IrB4 (R-3m)

This crystal was built from NiB4 (R-3m) by replacing Ni by Ir.

r2SCAN: meta-GGA DFT (our DFT code), gave the structure
PBEsol: plane-wave DFT (our DFT code), relaxed for itself

Computing times, on virtual CPUs of a shared AMD EPYC server
Method | k-points | One run
r2SCAN (our DFT code) | 14×14×14 | 45 s on 1 CPU
PBEsol (our DFT code) | 14×14×14 | 35 s on 1 CPU
r2SCAN (our DFT code, second run) | 14×14×14 | 22 s on 1 CPU
TM (VASP) | 14×14×14 | not given
HSE06 (our DFT code) | 11×11×11 | 30 s on 4 CPUs
HISS+SOC (our DFT code) | 11×11×11 | 68 s on 12 CPUs
RPA@r2SCAN (VASP) | n/a | not given
One run is the wall time to compute the 5-atom cell from scratch, at fixed geometry with those k-points, plus any analysis of its bands, orbitals and charges, which differs between methods. The RPA's time for a cell covers about twenty starts of its program, on the primitive cell and several k-meshes, which count as one run.

The plasma energy is the unscreened one, from the bands' slopes on the Fermi surface, which was sampled on a fine grid of its own, and not on the k-mesh. It is not the plasmon's energy, which is shifted by transitions between bands. Among metals that have been measured, Drude fits to optical data mostly come within 10% of such values for simple and noble metals. They are up to about 40% lower for transition metals and their compounds, and lower still for strongly correlated ones. The mean over directions is a root mean square. Spin-orbit coupling can matter with Ir: in tests on metals with 5d elements, it lowered the plasma energy by 5% typically and 17% at most. The product ρλ of resistivity and mean free path follows from the Fermi surface alone, which was sampled on a fine grid of its own, and not on the k-mesh. It assumes one mean free path λ for all electrons, and gives neither ρ nor λ by itself. The smaller it is, the less resistivity a thin film's or wire's surfaces add. As a guide to real films it is rough: among metals that have been measured, fits to resistivity against thickness match it for some, and are larger for most, at times tenfold. The mean over directions is a harmonic one. Spin-orbit coupling can matter with Ir: in tests on W and Pt, it raised ρλ by 10 to 25%.

The crystal is trigonal (R-3m). Its primitive cell in extended XYZ format, in Å:
5
Lattice="-1.5236 2.639 0 1.5236 2.639 0 -1.5236 -0.8797 -5.216" pbc="T T T"
B 0 1.759 -3.032
B -1.524 2.639 -2.184
B 0 1.759 -1.348
B -1.524 2.639 -3.868
Ir 0 0 0

Method | Formation energy (eV/atom) | Volume per atom (Å³) | Drude plasma energy (mean over directions), in eV | Resistivity times mean free path, ρλ (mean over directions), in 10⁻¹⁶ Ω m²
r2SCAN | 0.069 | 8.39 | 4.48 | 13.0
PBEsol | 0.053 | 8.28 | 4.46 | 11.9

It has no band gap in r2SCAN, and the states at the Fermi level are mainly Ir d and B p. It has none in HSE06 or HISS+SOC either.

At 0 K, PBEsol finds an imaginary vibration in a supercell of 625 atoms, which may only come from too few k-points. In r2SCAN it is unstable against its elements. The RPA's numerical error is about 5 meV per atom in a crystal with a clear gap and 15 in one without, or at times three times that, so it doesn't resolve smaller differences. In RPA@r2SCAN (VASP), at the r2SCAN geometry, this crystal's formation energy from the elements is 0.128 eV/atom.